SnNbGe2 (P3m1)

SnNbGe2 was built from SnSiGe2 (P3m1; itself made from SiGe by substitution) by replacing Si by Nb.

Structure relaxed by PBE in the program Quantum ESPRESSO. Relaxed separately: the machine-learned potential PET-OMAD-S.

Computing times, on virtual CPUs of a shared server
Method | k-points | One run
PBE (Quantum ESPRESSO) | 10×10×5 | 1.9 min on 2 CPUs
PET-OMAD-S | n/a | under 1 s on 1 CPU
One run is the wall time to compute the 4-atom cell from scratch, at fixed geometry with those k-points, plus any analysis of its bands, orbitals and charges, which differs between methods.

A machine-learned potential finds that this structure, once disturbed, distorts and gains at least 442 meV per atom. The density of states is a broadened average over interpolated bands, and can be 20% or more from the value at the Fermi level itself. The Fermi velocity is from interpolated bands, which at times puts it 10 to 20% too low.

Property | PBE | PET-OMAD-S
Formation energy (eV/atom) | 0.507 | 0.520
Volume per atom (Å³) | 27.90 | 26.25
Bulk modulus (GPa) | n/a | 59
Density of states at E_F (states/eV per atom) | 0.72 | n/a
Mean Fermi velocity (10⁵ m/s) | 2.9 | n/a

It has no band gap in PBE, and the states at the Fermi level are mainly Nb d.

At 0 K, PET-OMAD-S finds it unstable, with imaginary vibration in a supercell of 16 atoms (down to 30i cm⁻¹). In PBE it is unstable against its elements.

The crystal is trigonal (P3m1). Its primitive cell in POSCAR format:
SnNbGe2
1.0
4.2178 0 0
-2.1089 -3.6527 0
0 0 -7.2438
Nb Ge Sn
1 2 1
Direct
0 0 0.1283
0 0 0.4777
0.3333 0.6667 0.012
0.3333 0.6667 0.632